Relaxed structures from a DFT study of Rh on C's site in C (Fd-3m)

They can include metastable forms and reference structures, such as a clean host or a free molecule. Learned potentials proposed many of the starting structures, and made any amorphous part.

A periodic cell (C127Rh, charge +1), relaxed in HSE06:
128
Lattice="7.1195 -7.1195 0 7.1195 0 7.1195 0 -7.1195 7.1195" pbc="T T T"
C 4.875 -3.976 1.342
C 3.141 -2.243 1.343
C 6.521 -5.619 1.499
C 1.491 -0.59 1.487
C 3.998 -4.888 2.232
C 2.23 -3.119 2.232
C 7.583 -8.488 2.266
C 5.751 -6.66 2.266
C 6.683 -7.559 3.13
C 4.875 -5.778 3.143
C 8.458 -5.784 3.13
C 3.118 -4.001 3.118
C 6.673 -3.977 3.143
C 1.34 -2.243 3.141
C 4.899 -2.22 3.118
C 3.142 -0.445 3.14
C 7.569 -10.23 4.008
C 5.787 -8.451 4.011
C 9.349 -8.454 4.017
C 4.007 -6.67 4.009
C 7.568 -6.671 4.016
C 2.23 -4.887 4
C 5.784 -4.888 4.018
C 4.007 -3.111 4.008
C 6.681 -9.339 4.899
C 4.901 -7.56 4.9
C 8.46 -7.561 4.903
C 3.141 -5.777 4.877
C 6.679 -5.78 4.903
C 10.238 -5.782 4.899
C 1.34 -3.978 4.876
C 4.899 -4.002 4.899
C 8.459 -4.002 4.9
C 3.118 -2.221 4.898
C 6.673 -2.245 4.874
C 4.875 -0.444 4.873
C 7.583 -11.973 5.751
C 5.787 -10.228 5.788
C 9.349 -10.222 5.785
C 4.011 -8.451 5.788
C 11.118 -8.453 5.785
C 7.567 -8.449 5.79
C 2.264 -6.659 5.754
C 5.789 -6.671 5.79
C 9.346 -6.67 5.79
C 4.016 -4.888 5.785
C 7.568 -4.892 5.79
C 5.784 -3.121 5.786
C 1.491 -5.632 6.53
C 6.521 -0.602 6.517
C 6.683 -11.109 6.679
C 4.901 -9.339 6.679
C 8.46 -9.336 6.678
C 3.131 -7.558 6.68
C 6.68 -7.56 6.679
C 10.235 -7.561 6.678
C 4.904 -5.78 6.678
C 8.459 -5.781 6.679
C 12.008 -5.783 6.681
C 3.142 -3.979 6.674
C 6.679 -4.005 6.678
C 10.238 -4.002 6.679
C 4.875 -2.246 6.675
C 8.458 -2.232 6.681
Rh 7.548 -13.79 7.568
C 5.752 -11.973 7.577
C 9.383 -11.976 7.558
C 4.007 -10.23 7.568
C 7.568 -10.223 7.568
C 11.126 -10.231 7.568
C 2.263 -8.484 7.578
C 12.871 -8.488 7.559
C 5.789 -8.449 7.568
C 9.346 -8.449 7.568
C 4.015 -6.671 7.568
C 7.567 -6.671 7.568
C 11.12 -6.671 7.568
C 5.789 -4.892 7.569
C 9.346 -4.892 7.568
C 7.568 -3.118 7.568
C 8.458 -11.109 8.455
C 6.679 -9.336 8.458
C 10.238 -9.339 8.457
C 4.904 -7.561 8.458
C 8.459 -7.56 8.457
C 12.008 -7.558 8.456
C 3.131 -5.783 8.456
C 6.68 -5.781 8.457
C 10.235 -5.78 8.459
C 4.901 -4.002 8.457
C 8.46 -4.005 8.459
C 6.683 -2.233 8.457
C 11.13 -12.01 9.348
C 9.348 -10.227 9.348
C 12.907 -10.233 9.349
C 11.124 -8.451 9.349
C 7.568 -8.449 9.346
C 5.789 -6.67 9.346
C 9.346 -6.671 9.347
C 7.567 -4.892 9.347
C 9.383 -13.801 9.382
C 7.562 -11.975 9.383
C 5.784 -10.22 9.35
C 4.016 -8.453 9.351
C 10.239 -11.121 10.237
C 8.459 -9.339 10.236
C 12.019 -9.34 10.238
C 6.679 -7.561 10.233
C 10.238 -7.56 10.237
C 4.901 -5.782 10.237
C 8.46 -5.78 10.234
C 6.681 -4.002 10.237
C 11.126 -13.79 11.127
C 9.348 -12.01 11.131
C 12.907 -12.01 11.125
C 7.569 -10.23 11.128
C 11.127 -10.23 11.128
C 5.784 -8.453 11.118
C 9.348 -8.451 11.125
C 7.568 -6.671 11.121
C 12.019 -11.121 12.018
C 10.239 -9.34 12.018
C 8.458 -7.557 12.007
C 6.683 -5.782 12.006
C 12.871 -13.801 12.87
C 11.124 -12.01 12.907
C 9.348 -10.233 12.907
C 7.562 -8.485 12.873

A periodic cell (C127Rh, net moment 1 μB), relaxed in HSE06:
128
Lattice="7.1195 -7.1195 0 7.1195 0 7.1195 0 -7.1195 7.1195" pbc="T T T"
C 4.88 -3.988 1.331
C 3.14 -2.254 1.337
C 6.544 -5.662 1.459
C 1.482 -0.654 1.544
C 4 -4.895 2.223
C 2.226 -3.128 2.229
C 7.576 -8.511 2.28
C 5.758 -6.665 2.251
C 6.676 -7.57 3.126
C 4.88 -5.787 3.13
C 8.452 -5.792 3.125
C 3.118 -4.008 3.109
C 6.674 -3.986 3.132
C 1.33 -2.26 3.148
C 4.898 -2.225 3.112
C 3.141 -0.449 3.142
C 7.565 -10.234 4.002
C 5.78 -8.455 4.008
C 9.345 -8.461 4.016
C 4.007 -6.672 3.997
C 7.561 -6.678 4.01
C 2.226 -4.888 3.989
C 5.782 -4.894 4.009
C 4.005 -3.115 4.003
C 6.674 -9.343 4.894
C 4.892 -7.564 4.895
C 8.455 -7.566 4.899
C 3.141 -5.782 4.862
C 6.674 -5.786 4.897
C 10.234 -5.786 4.895
C 1.33 -3.969 4.856
C 4.898 -4.005 4.893
C 8.454 -4.007 4.895
C 3.118 -2.222 4.896
C 6.674 -2.244 4.873
C 4.88 -0.443 4.875
C 7.576 -11.958 5.724
C 2.254 -6.648 5.734
C 5.78 -10.23 5.782
C 9.345 -10.221 5.776
C 3.997 -8.452 5.785
C 7.561 -8.453 5.785
C 11.12 -8.455 5.782
C 5.781 -6.675 5.785
C 9.342 -6.675 5.785
C 4.013 -4.89 5.777
C 7.562 -4.897 5.784
C 5.782 -3.122 5.781
C 1.485 -5.574 6.459
C 6.545 -0.57 6.548
C 6.676 -11.112 6.667
C 4.892 -9.342 6.673
C 8.455 -9.339 6.671
C 3.111 -7.558 6.678
C 6.673 -7.564 6.673
C 10.234 -7.564 6.673
C 4.894 -5.785 6.672
C 8.454 -5.786 6.673
C 12.011 -5.787 6.674
C 3.141 -3.976 6.668
C 6.673 -4.009 6.674
C 10.234 -4.007 6.673
C 4.88 -2.242 6.674
C 8.452 -2.236 6.679
C 9.372 -11.968 7.536
Rh 7.674 -13.793 7.561
C 5.759 -11.988 7.572
C 4.006 -10.239 7.565
C 7.561 -10.228 7.559
C 11.126 -10.23 7.56
C 2.252 -8.501 7.588
C 5.781 -8.453 7.562
C 9.342 -8.452 7.562
C 12.878 -8.482 7.553
C 4 -6.675 7.562
C 7.562 -6.675 7.562
C 11.121 -6.675 7.562
C 5.781 -4.897 7.563
C 9.342 -4.897 7.562
C 7.561 -3.122 7.565
C 8.452 -11.113 8.445
C 3.111 -5.791 8.446
C 6.674 -9.341 8.451
C 10.234 -9.342 8.451
C 4.894 -7.565 8.452
C 8.454 -7.564 8.451
C 12.011 -7.563 8.45
C 6.673 -5.786 8.451
C 10.234 -5.786 8.451
C 4.892 -4.008 8.451
C 8.455 -4.011 8.453
C 6.676 -2.238 8.457
C 11.116 -12.017 9.34
C 5.782 -10.228 9.343
C 9.341 -10.232 9.34
C 12.899 -10.24 9.342
C 4.012 -8.459 9.347
C 7.562 -8.453 9.34
C 11.122 -8.454 9.341
C 5.781 -6.675 9.34
C 9.342 -6.675 9.339
C 7.561 -4.897 9.34
C 9.373 -13.821 9.39
C 7.553 -11.988 9.37
C 10.23 -11.126 10.231
C 8.454 -9.343 10.23
C 12.012 -9.345 10.232
C 6.674 -7.563 10.228
C 10.234 -7.564 10.229
C 4.892 -5.785 10.229
C 8.455 -5.784 10.226
C 6.674 -4.006 10.23
C 11.126 -13.797 11.127
C 9.341 -12.016 11.125
C 12.899 -12.014 11.117
C 7.563 -10.235 11.122
C 11.119 -10.235 11.122
C 5.782 -8.456 11.115
C 9.341 -8.453 11.118
C 7.561 -6.672 11.114
C 12.012 -11.124 12.012
C 10.23 -9.344 12.013
C 8.452 -7.558 12
C 6.676 -5.78 11.998
C 12.878 -13.805 12.873
C 11.122 -12.016 12.903
C 9.341 -10.238 12.904
C 7.553 -8.481 12.874

A periodic cell (C127Rh, charge -1), relaxed in HSE06:
128
Lattice="7.1195 -7.1195 0 7.1195 0 7.1195 0 -7.1195 7.1195" pbc="T T T"
C 4.889 -3.997 1.326
C 3.14 -2.26 1.338
C 6.582 -5.699 1.423
C 1.467 -0.705 1.598
C 5.772 -6.666 2.241
C 4.007 -4.897 2.22
C 2.224 -3.133 2.233
C 7.572 -8.533 2.303
C 6.673 -7.576 3.128
C 4.889 -5.793 3.121
C 8.45 -5.794 3.127
C 3.12 -4.01 3.106
C 6.678 -3.991 3.127
C 4.9 -2.226 3.113
C 3.142 -0.45 3.149
C 1.323 -2.273 3.161
C 7.564 -10.234 4.002
C 5.775 -8.455 4.012
C 9.344 -8.465 4.021
C 4.01 -6.669 3.992
C 7.558 -6.681 4.011
C 2.225 -4.885 3.983
C 5.783 -4.895 4.006
C 4.006 -3.115 4.002
C 1.323 -3.956 4.843
C 6.67 -9.343 4.895
C 4.885 -7.564 4.897
C 8.453 -7.567 4.901
C 3.142 -5.781 4.856
C 6.671 -5.788 4.897
C 10.235 -5.786 4.897
C 4.9 -4.004 4.892
C 8.453 -4.008 4.896
C 3.121 -2.219 4.898
C 6.678 -2.239 4.878
C 4.889 -0.438 4.884
C 7.573 -11.936 5.702
C 2.242 -6.632 5.719
C 5.775 -10.227 5.783
C 9.344 -10.216 5.772
C 7.558 -8.453 5.785
C 11.126 -8.452 5.785
C 3.985 -8.449 5.788
C 5.775 -6.675 5.785
C 9.342 -6.676 5.786
C 4.01 -4.888 5.774
C 7.559 -4.898 5.785
C 5.784 -3.118 5.783
C 1.469 -5.523 6.405
C 6.582 -0.532 6.583
C 6.674 -11.111 6.661
C 4.885 -9.341 6.673
C 8.454 -9.338 6.67
C 3.092 -7.553 6.683
C 6.668 -7.564 6.673
C 10.236 -7.563 6.674
C 4.887 -5.785 6.672
C 8.453 -5.786 6.674
C 12.019 -5.787 6.674
C 3.141 -3.97 6.667
C 6.672 -4.009 6.675
C 10.235 -4.009 6.674
C 4.889 -2.233 6.679
C 8.45 -2.238 6.682
C 9.361 -11.955 7.519
Rh 7.81 -13.793 7.561
C 5.774 -11.999 7.571
C 4.009 -10.245 7.567
C 7.558 -10.227 7.557
C 11.129 -10.224 7.557
C 2.241 -8.514 7.605
C 5.776 -8.452 7.562
C 9.342 -8.451 7.561
C 12.893 -8.47 7.554
C 3.988 -6.675 7.562
C 7.558 -6.675 7.562
C 11.127 -6.675 7.562
C 5.776 -4.897 7.562
C 9.342 -4.898 7.563
C 7.558 -3.122 7.568
C 8.45 -11.112 8.442
C 6.671 -9.341 8.45
C 3.092 -5.796 8.441
C 10.237 -5.787 8.45
C 10.235 -9.341 8.45
C 4.888 -7.565 8.453
C 8.453 -7.563 8.45
C 12.019 -7.563 8.451
C 6.669 -5.786 8.451
C 4.885 -4.009 8.451
C 8.453 -4.013 8.454
C 6.673 -2.239 8.464
C 11.104 -12.02 9.336
C 5.783 -10.232 9.342
C 9.337 -10.23 9.338
C 12.894 -10.243 9.341
C 4.01 -8.462 9.35
C 7.56 -8.452 9.339
C 11.123 -8.452 9.339
C 5.776 -6.675 9.339
C 9.342 -6.674 9.338
C 7.558 -4.897 9.34
C 9.362 -13.837 9.405
C 7.552 -11.996 9.362
C 10.224 -11.126 10.23
C 8.452 -9.342 10.229
C 12.009 -9.346 10.233
C 6.671 -7.562 10.228
C 10.235 -7.563 10.228
C 4.885 -5.786 10.228
C 8.454 -5.783 10.224
C 6.67 -4.006 10.23
C 11.129 -13.799 11.133
C 9.338 -12.018 11.127
C 12.894 -12.015 11.113
C 7.562 -10.235 11.122
C 11.114 -10.235 11.122
C 5.783 -8.455 11.119
C 9.338 -8.451 11.117
C 7.558 -6.669 11.113
C 12.01 -11.123 12.01
C 10.224 -9.343 12.013
C 8.451 -7.555 11.998
C 6.674 -5.774 11.996
C 12.892 -13.803 12.884
C 11.124 -12.017 12.904
C 9.338 -10.239 12.906
C 7.552 -8.473 12.882

A periodic cell (C127Rh, charge -3, net moment 2 μB), relaxed in HSE06:
128
Lattice="7.1195 -7.1195 0 7.1195 0 7.1195 0 -7.1195 7.1195" pbc="T T T"
C 4.876 -3.987 1.324
C 3.139 -2.254 1.326
C 6.524 -5.648 1.475
C 1.512 -0.679 1.571
C 5.763 -6.651 2.243
C 3.999 -4.895 2.223
C 2.222 -3.125 2.227
C 7.583 -8.496 2.265
C 6.677 -7.566 3.112
C 4.876 -5.795 3.131
C 8.453 -5.788 3.116
C 3.112 -4.009 3.108
C 6.682 -3.985 3.132
C 1.322 -2.261 3.148
C 4.896 -2.223 3.111
C 3.14 -0.438 3.142
C 7.573 -10.234 4.002
C 5.785 -8.451 4.005
C 9.342 -8.459 4.012
C 4.007 -6.669 3.995
C 7.561 -6.676 4.002
C 2.223 -4.89 3.993
C 5.78 -4.893 4.007
C 4.001 -3.115 4.003
C 6.675 -9.345 4.892
C 4.892 -7.565 4.892
C 8.452 -7.564 4.896
C 3.14 -5.792 4.863
C 6.673 -5.786 4.893
C 10.237 -5.786 4.894
C 1.322 -3.969 4.856
C 4.897 -4.007 4.894
C 8.456 -4.005 4.893
C 3.112 -2.221 4.897
C 6.682 -2.245 4.873
C 4.875 -0.436 4.874
C 7.584 -11.973 5.739
C 2.245 -6.644 5.742
C 5.785 -10.233 5.786
C 9.342 -10.225 5.777
C 7.562 -8.454 5.784
C 11.118 -8.455 5.782
C 4 -8.45 5.788
C 5.78 -6.674 5.783
C 9.342 -6.675 5.783
C 4.006 -4.891 5.779
C 7.562 -4.895 5.783
C 5.78 -3.119 5.781
C 1.516 -5.548 6.431
C 6.524 -0.583 6.531
C 6.677 -11.127 6.671
C 4.893 -9.345 6.672
C 8.452 -9.341 6.673
C 3.103 -7.562 6.675
C 6.671 -7.565 6.672
C 10.234 -7.564 6.673
C 4.891 -5.785 6.673
C 8.454 -5.784 6.672
C 12.019 -5.788 6.676
C 3.139 -3.976 6.679
C 6.673 -4.006 6.673
C 10.237 -4.007 6.673
C 4.877 -2.243 6.681
C 8.453 -2.227 6.675
C 9.365 -11.975 7.532
C 12.883 -8.474 7.538
Rh 7.71 -13.792 7.56
C 5.764 -11.996 7.587
C 4.006 -10.241 7.567
C 7.561 -10.236 7.561
C 11.126 -10.227 7.557
C 2.245 -8.493 7.593
C 5.78 -8.454 7.563
C 9.342 -8.454 7.562
C 3.993 -6.675 7.562
C 7.561 -6.675 7.562
C 11.125 -6.675 7.562
C 5.78 -4.896 7.561
C 9.342 -4.896 7.563
C 7.561 -3.114 7.563
C 8.454 -11.123 8.449
C 12.019 -7.562 8.449
C 3.103 -5.787 8.45
C 6.674 -9.344 8.451
C 10.237 -9.343 8.451
C 4.891 -7.564 8.452
C 8.454 -7.565 8.453
C 6.671 -5.785 8.452
C 10.234 -5.786 8.451
C 4.893 -4.005 8.453
C 8.452 -4.008 8.451
C 6.677 -2.224 8.453
C 11.12 -12.02 9.337
C 5.78 -10.231 9.344
C 9.338 -10.234 9.338
C 12.905 -10.236 9.338
C 4.006 -8.458 9.346
C 7.562 -8.454 9.342
C 11.126 -8.45 9.338
C 5.78 -6.676 9.341
C 9.342 -6.675 9.341
C 7.562 -4.896 9.341
C 9.364 -13.825 9.382
C 7.539 -11.993 9.365
C 10.232 -11.126 10.231
C 8.456 -9.344 10.232
C 12.016 -9.344 10.232
C 6.673 -7.564 10.231
C 10.237 -7.564 10.23
C 4.892 -5.784 10.232
C 8.452 -5.786 10.229
C 6.675 -4.005 10.232
C 11.126 -13.8 11.129
C 9.338 -12.019 11.123
C 12.905 -12.018 11.12
C 7.563 -10.235 11.122
C 11.121 -10.235 11.122
C 5.78 -8.456 11.118
C 9.338 -8.45 11.121
C 7.562 -6.674 11.122
C 12.016 -11.125 12.012
C 10.232 -9.344 12.013
C 8.454 -7.562 12.009
C 6.677 -5.784 12.013
C 12.883 -13.818 12.881
C 11.126 -12.019 12.906
C 9.338 -10.236 12.906
C 7.539 -8.476 12.879

A periodic cell (C127Rh, charge -2, net moment 1 μB), relaxed in HSE06:
128
Lattice="7.1195 -7.1195 0 7.1195 0 7.1195 0 -7.1195 7.1195" pbc="T T T"
C 4.881 -3.993 1.324
C 3.141 -2.257 1.33
C 6.541 -5.692 1.433
C 1.516 -0.693 1.588
C 5.758 -6.662 2.243
C 4 -4.896 2.223
C 2.223 -3.127 2.229
C 7.582 -8.508 2.278
C 6.676 -7.571 3.117
C 4.88 -5.794 3.127
C 8.453 -5.793 3.117
C 3.114 -4.01 3.108
C 6.677 -3.992 3.126
C 4.897 -2.225 3.112
C 3.143 -0.442 3.146
C 1.322 -2.264 3.152
C 7.57 -10.234 4.002
C 5.782 -8.454 4.006
C 9.343 -8.46 4.015
C 4.01 -6.67 3.992
C 7.56 -6.678 4.004
C 2.224 -4.889 3.99
C 5.78 -4.895 4.006
C 4.003 -3.115 4.002
C 6.674 -9.345 4.893
C 4.892 -7.565 4.893
C 8.452 -7.565 4.897
C 3.143 -5.789 4.858
C 6.673 -5.786 4.894
C 10.233 -5.786 4.894
C 1.322 -3.966 4.852
C 4.897 -4.005 4.893
C 8.453 -4.005 4.894
C 3.114 -2.221 4.897
C 6.676 -2.238 4.879
C 4.88 -0.436 4.878
C 7.583 -11.961 5.726
C 2.253 -6.642 5.733
C 5.782 -10.232 5.784
C 9.343 -10.222 5.776
C 3.999 -8.45 5.787
C 7.56 -8.454 5.784
C 11.12 -8.454 5.782
C 5.779 -6.675 5.784
C 9.34 -6.675 5.784
C 4.009 -4.89 5.777
C 7.56 -4.895 5.783
C 5.78 -3.118 5.782
C 1.517 -5.536 6.416
C 6.541 -0.538 6.572
C 6.676 -11.123 6.667
C 4.892 -9.345 6.672
C 8.452 -9.341 6.672
C 3.105 -7.562 6.675
C 6.671 -7.565 6.672
C 10.232 -7.564 6.673
C 4.891 -5.785 6.673
C 8.453 -5.785 6.672
C 12.01 -5.786 6.673
C 3.142 -3.973 6.675
C 6.673 -4.005 6.674
C 10.233 -4.006 6.673
C 4.881 -2.238 6.681
C 8.452 -2.226 6.68
C 9.372 -11.969 7.528
C 12.879 -8.47 7.548
Rh 7.752 -13.794 7.561
C 5.76 -11.999 7.577
C 4.009 -10.244 7.567
C 7.56 -10.235 7.559
C 11.128 -10.225 7.557
C 2.252 -8.5 7.596
C 5.779 -8.454 7.562
C 9.34 -8.454 7.562
C 3.994 -6.675 7.562
C 7.559 -6.675 7.562
C 11.12 -6.675 7.562
C 5.779 -4.896 7.562
C 9.34 -4.896 7.563
C 7.56 -3.115 7.565
C 8.452 -11.123 8.444
C 3.105 -5.788 8.449
C 6.673 -9.344 8.45
C 10.233 -9.344 8.451
C 4.891 -7.564 8.452
C 8.453 -7.565 8.452
C 12.01 -7.564 8.451
C 6.671 -5.785 8.452
C 10.232 -5.786 8.451
C 4.892 -4.005 8.453
C 8.452 -4.009 8.452
C 6.676 -2.227 8.458
C 11.118 -12.019 9.337
C 5.78 -10.232 9.342
C 9.337 -10.235 9.338
C 12.902 -10.237 9.34
C 4.009 -8.459 9.347
C 7.56 -8.454 9.341
C 11.119 -8.453 9.34
C 5.779 -6.675 9.341
C 9.34 -6.675 9.341
C 7.56 -4.896 9.341
C 9.372 -13.827 9.391
C 7.543 -12.002 9.357
C 10.229 -11.126 10.23
C 8.453 -9.344 10.231
C 12.012 -9.345 10.232
C 6.673 -7.563 10.231
C 10.233 -7.564 10.231
C 4.892 -5.784 10.232
C 8.452 -5.785 10.227
C 6.674 -4.004 10.232
C 11.129 -13.799 11.132
C 9.337 -12.018 11.123
C 12.901 -12.015 11.118
C 7.559 -10.235 11.122
C 11.117 -10.234 11.122
C 5.78 -8.454 11.119
C 9.337 -8.451 11.121
C 7.56 -6.672 11.12
C 12.012 -11.124 12.012
C 10.229 -9.343 12.014
C 8.453 -7.557 12.008
C 6.676 -5.779 12.007
C 12.878 -13.808 12.882
C 11.119 -12.016 12.904
C 9.336 -10.234 12.906
C 7.543 -8.467 12.886

A periodic cell (C127Rh, charge -1, net moment 2 μB), relaxed in HSE06:
128
Lattice="7.1195 -7.1195 0 7.1195 0 7.1195 0 -7.1195 7.1195" pbc="T T T"
C 4.873 -3.985 1.327
C 3.144 -2.254 1.33
C 6.506 -5.662 1.459
C 1.526 -0.642 1.534
C 3.996 -4.894 2.224
C 2.226 -3.124 2.227
C 7.588 -8.494 2.263
C 5.745 -6.662 2.251
C 6.678 -7.566 3.116
C 4.872 -5.792 3.133
C 8.453 -5.792 3.115
C 3.114 -4.007 3.11
C 6.674 -3.99 3.128
C 1.329 -2.254 3.141
C 4.899 -2.225 3.112
C 3.145 -0.442 3.142
C 7.57 -10.235 4.002
C 5.785 -8.454 4.003
C 9.346 -8.458 4.012
C 4.006 -6.672 3.998
C 7.562 -6.677 4.003
C 2.227 -4.891 3.993
C 5.779 -4.895 4.007
C 4.004 -3.115 4.002
C 6.676 -9.345 4.892
C 4.897 -7.565 4.892
C 8.454 -7.565 4.895
C 3.145 -5.788 4.863
C 6.675 -5.785 4.893
C 10.232 -5.785 4.892
C 1.329 -3.977 4.863
C 4.899 -4.005 4.893
C 8.453 -4.005 4.893
C 3.114 -2.223 4.895
C 6.674 -2.24 4.877
C 4.872 -0.439 4.871
C 7.588 -11.975 5.742
C 2.266 -6.65 5.741
C 5.785 -10.235 5.783
C 9.346 -10.226 5.778
C 4.006 -8.453 5.784
C 7.562 -8.454 5.783
C 11.115 -8.456 5.781
C 5.784 -6.675 5.783
C 9.34 -6.675 5.783
C 4.014 -4.891 5.778
C 7.562 -4.895 5.783
C 5.78 -3.119 5.782
C 1.526 -5.588 6.471
C 6.506 -0.568 6.545
C 6.678 -11.123 6.671
C 4.897 -9.346 6.672
C 8.454 -9.343 6.672
C 3.123 -7.563 6.674
C 6.675 -7.565 6.672
C 10.23 -7.565 6.672
C 4.899 -5.785 6.672
C 8.453 -5.785 6.672
C 12.001 -5.785 6.672
C 3.144 -3.977 6.675
C 6.675 -4.005 6.673
C 10.232 -4.004 6.673
C 4.873 -2.245 6.678
C 8.452 -2.225 6.68
C 9.385 -11.976 7.537
C 12.865 -8.481 7.548
Rh 7.635 -13.794 7.562
C 5.746 -11.988 7.576
C 4.006 -10.239 7.565
C 7.562 -10.235 7.56
C 11.126 -10.23 7.56
C 2.265 -8.493 7.588
C 5.785 -8.455 7.562
C 9.34 -8.455 7.562
C 4.008 -6.675 7.562
C 7.562 -6.675 7.562
C 11.115 -6.675 7.562
C 5.784 -4.895 7.562
C 9.34 -4.895 7.562
C 7.562 -3.115 7.564
C 8.453 -11.124 8.444
C 6.675 -9.344 8.451
C 10.231 -9.346 8.452
C 4.899 -7.565 8.452
C 8.453 -7.565 8.452
C 12.001 -7.565 8.453
C 3.123 -5.787 8.45
C 6.675 -5.784 8.452
C 10.23 -5.785 8.452
C 4.897 -4.004 8.453
C 8.454 -4.007 8.453
C 6.678 -2.226 8.453
C 11.125 -12.016 9.34
C 5.78 -10.23 9.342
C 9.338 -10.236 9.34
C 12.905 -10.234 9.341
C 4.014 -8.459 9.346
C 7.562 -8.454 9.341
C 11.116 -8.455 9.342
C 5.784 -6.675 9.342
C 9.34 -6.675 9.342
C 7.563 -4.895 9.341
C 9.386 -13.819 9.383
C 7.543 -11.997 9.361
C 10.232 -11.126 10.23
C 8.453 -9.345 10.232
C 12.014 -9.344 10.232
C 6.675 -7.564 10.231
C 10.232 -7.564 10.233
C 4.897 -5.784 10.233
C 8.454 -5.784 10.229
C 6.676 -4.004 10.232
C 11.126 -13.797 11.126
C 9.338 -12.016 11.121
C 12.904 -12.015 11.121
C 7.559 -10.235 11.122
C 11.12 -10.235 11.122
C 5.779 -8.454 11.117
C 9.338 -8.453 11.123
C 7.562 -6.673 11.121
C 12.014 -11.125 12.012
C 10.232 -9.343 12.014
C 8.453 -7.557 12.01
C 6.678 -5.784 12.009
C 12.864 -13.808 12.873
C 11.116 -12.014 12.902
C 9.338 -10.233 12.904
C 7.543 -8.472 12.883

A periodic cell (C127Rh, charge +1), relaxed in DD-RSH-CAM:
128
Lattice="7.1195 -7.1195 0 7.1195 0 7.1195 0 -7.1195 7.1195" pbc="T T T"
C 4.875 -3.976 1.342
C 3.141 -2.243 1.343
C 6.522 -5.62 1.498
C 1.49 -0.589 1.485
C 3.998 -4.888 2.232
C 2.229 -3.119 2.232
C 7.583 -8.487 2.265
C 5.752 -6.66 2.266
C 6.683 -7.559 3.13
C 4.875 -5.778 3.143
C 8.458 -5.784 3.129
C 3.118 -4.001 3.118
C 6.673 -3.977 3.142
C 1.34 -2.243 3.141
C 4.899 -2.22 3.117
C 3.141 -0.445 3.14
C 7.57 -10.23 4.008
C 5.787 -8.451 4.011
C 9.349 -8.454 4.017
C 4.007 -6.67 4.009
C 7.568 -6.671 4.016
C 2.23 -4.888 4
C 5.784 -4.889 4.018
C 4.007 -3.111 4.008
C 6.681 -9.339 4.899
C 4.901 -7.56 4.9
C 8.46 -7.561 4.903
C 3.141 -5.777 4.877
C 6.679 -5.78 4.903
C 10.238 -5.782 4.9
C 1.34 -3.978 4.876
C 4.899 -4.002 4.899
C 8.459 -4.003 4.9
C 3.118 -2.221 4.898
C 6.673 -2.245 4.874
C 4.875 -0.444 4.873
C 7.583 -11.974 5.752
C 5.787 -10.228 5.788
C 9.349 -10.222 5.785
C 4.01 -8.451 5.788
C 11.117 -8.453 5.785
C 7.567 -8.449 5.79
C 2.263 -6.659 5.755
C 5.789 -6.671 5.79
C 9.346 -6.67 5.79
C 4.016 -4.888 5.786
C 7.568 -4.892 5.79
C 5.784 -3.121 5.786
C 1.49 -5.633 6.531
C 6.522 -0.602 6.518
C 6.683 -11.109 6.679
C 4.901 -9.339 6.679
C 8.46 -9.336 6.678
C 3.131 -7.558 6.68
C 6.68 -7.56 6.679
C 10.235 -7.561 6.678
C 4.904 -5.78 6.678
C 8.459 -5.781 6.679
C 12.008 -5.784 6.681
C 3.141 -3.979 6.674
C 6.679 -4.005 6.678
C 10.238 -4.002 6.679
C 4.875 -2.246 6.675
C 8.458 -2.232 6.681
Rh 7.548 -13.79 7.568
C 5.752 -11.973 7.578
C 9.382 -11.977 7.558
C 4.007 -10.23 7.568
C 7.568 -10.223 7.568
C 11.126 -10.231 7.568
C 2.263 -8.484 7.578
C 12.872 -8.487 7.559
C 5.789 -8.449 7.568
C 9.346 -8.449 7.569
C 4.015 -6.671 7.568
C 7.567 -6.671 7.568
C 11.12 -6.671 7.568
C 5.789 -4.892 7.569
C 9.346 -4.892 7.568
C 7.567 -3.118 7.568
C 8.458 -11.109 8.455
C 6.679 -9.336 8.458
C 10.238 -9.339 8.457
C 4.904 -7.561 8.458
C 8.459 -7.56 8.457
C 12.008 -7.557 8.456
C 3.131 -5.783 8.456
C 6.68 -5.781 8.457
C 10.235 -5.78 8.458
C 4.901 -4.002 8.457
C 8.46 -4.005 8.459
C 6.683 -2.232 8.457
C 11.13 -12.01 9.348
C 9.348 -10.228 9.348
C 12.907 -10.233 9.349
C 11.125 -8.451 9.348
C 7.568 -8.449 9.346
C 5.789 -6.67 9.346
C 9.346 -6.671 9.347
C 7.567 -4.892 9.347
C 9.383 -13.802 9.382
C 7.562 -11.976 9.382
C 5.784 -10.22 9.35
C 4.016 -8.453 9.351
C 10.239 -11.121 10.237
C 8.459 -9.339 10.236
C 12.02 -9.34 10.238
C 6.679 -7.561 10.233
C 10.238 -7.559 10.237
C 4.901 -5.782 10.237
C 8.46 -5.78 10.234
C 6.681 -4.002 10.237
C 11.126 -13.791 11.127
C 9.348 -12.01 11.131
C 12.907 -12.01 11.125
C 7.569 -10.23 11.128
C 11.127 -10.23 11.128
C 5.784 -8.453 11.118
C 9.348 -8.451 11.125
C 7.568 -6.671 11.121
C 12.02 -11.121 12.018
C 10.239 -9.34 12.018
C 8.458 -7.557 12.007
C 6.683 -5.782 12.006
C 12.871 -13.801 12.87
C 11.124 -12.01 12.907
C 9.348 -10.233 12.907
C 7.562 -8.485 12.873
